Relaxed structures: InGaAl2P3As

The In and Ga atoms of InGaAl2P3As were arranged in different patterns on the sites that they share. All patterns used one cell of 16 atoms with 4 of these sites, and the atoms and the lattice relaxed.

InGaAl2P3As (Amm2), Amm2 order with 100% unlike pairs, relaxed in PBE (VASP):
{"group": "Amm2", "cell": {"a": 8.039, "b": 8.023, "c": 11.289}, "sites": [["Al", "8f", 0.2428, 0.2497, 0.2522], ["As", "4e", 0.5, 0.237, 0.6313], ["Ga", "2a", 0, 0, 0.0014], ["Ga", "2b", 0.5, 0, 0.4931], ["In", "2a", 0, 0, 0.5026], ["In", "2b", 0.5, 0, 0.9935], ["P", "4c", 0.2327, 0, 0.869], ["P", "4c", 0.2589, 0, 0.3691], ["P", "4d", 0, 0.2363, 0.1308]]}

InGaAl2P3As (Amm2), Amm2 order with 50% unlike pairs, relaxed in PBE (VASP):
{"group": "Amm2", "cell": {"a": 8.03, "b": 8.027, "c": 11.333}, "sites": [["Al", "8f", 0.2428, 0.2497, 0.7521], ["As", "4e", 0.5, 0.2406, 0.1313], ["Ga", "2a", 0, 0, 0.0022], ["Ga", "2b", 0.5, 0, 0.994], ["In", "2a", 0, 0, 0.5026], ["In", "2b", 0.5, 0, 0.4936], ["P", "4c", 0.2455, 0, 0.3631], ["P", "4c", 0.246, 0, 0.8743], ["P", "4d", 0, 0.24, 0.1308]]}
